Computed properties of Ti4SiN2 (Cmcm)

The starting structure is a calculated one from the Alexandria database (agm003452619).

The geometry is from r2SCAN (our DFT code, 500 eV cutoff) under symmetry constraints. Values from the hybrid HSE06 (our DFT code), the machine-learned potential PET-OMAD-S and the hybrid HSEsol (our DFT code) follow a separate relaxation.

Computing times, on virtual CPUs of a shared AMD EPYC server
Method | k-points | One run
r2SCAN (our DFT code) | 11×11×3 | 87 s on 1 CPU
r2SCAN (VASP) | 11×11×3 | not given
r2SCAN (our DFT code, second run) | 11×11×3 | 61 s on 1 CPU
HSE06 (our DFT code) | 10×10×3 | 56 s on 8 CPUs
HSEsol (our DFT code) | 10×10×3 | 47 s on 8 CPUs
PET-OMAD-S | n/a | under 1 s on 1 CPU
PBEsol+DMFT (w2dynamics) | 12×12×4 | not given
One run is the wall time to compute the 14-atom cell from scratch, at fixed geometry with those k-points, plus any analysis of its bands, orbitals and charges, which differs between methods. DMFT's k-points and times are for primitive cells, which can have fewer atoms, and one run covers its bands and all the iterations of its loop.

HSE06 tends to make a metal's bands too wide and its moments too large, so a GGA is often nearer to measurement. HSEsol tends to make a metal's bands too wide and its moments too large, so a GGA is often nearer to measurement. HSEsol is HSE06's screened hybrid on PBEsol in place of PBE. The density of states is a broadened average over interpolated bands, and can be 20% or more from the value at the Fermi level itself.

The crystal is orthorhombic (Cmcm). Its primitive cell in fractional coordinates:
a, b, c = 5.303, 5.303, 10.607 Å; α, β, γ = 90°, 90°, 145.46°
N 0.6349 0.3651 0.0614
N 0.3651 0.6349 0.9386
N 0.3651 0.6349 0.5614
N 0.6349 0.3651 0.4386
Si 0.8917 0.1083 0.25
Si 0.1083 0.8917 0.75
Ti 0 0 0
Ti 0 0 0.5
Ti 0.582 0.418 0.25
Ti 0.418 0.582 0.75
Ti 0.7372 0.2628 0.6059
Ti 0.2628 0.7372 0.3941
Ti 0.2628 0.7372 0.1059
Ti 0.7372 0.2628 0.8941

Property | r2SCAN | HSE06 | PET-OMAD-S | HSEsol
Formation energy (eV/atom) | −1.441 | −1.405 | −1.492 | n/a
Volume per atom (Å³) | 12.08 | 11.90 | 11.81 | 11.66
Bulk modulus (GPa) | n/a | n/a | 190 | n/a
Density of states within 0.4 eV of E_F (states/eV per atom) | 0.49 | 0.38 | n/a | 0.37

It has no band gap in r2SCAN, and the states at the Fermi level are mainly Ti d. It has none in HSE06 or HSEsol either. Dynamical mean-field theory (PBEsol+DMFT in w2dynamics; U = 4.6 eV and J = 0.57 eV on Ti d; a static U of 6 eV on N p) describes the paramagnet at 600 K. Such results depend on U and J, and some true Mott insulators stay metals. The paramagnet is a Fermi liquid. It has a mass enhancement of 1.2 and no large unscreened d moment.

At 0 K, PET-OMAD-S finds no imaginary vibration in a supercell of 56 atoms.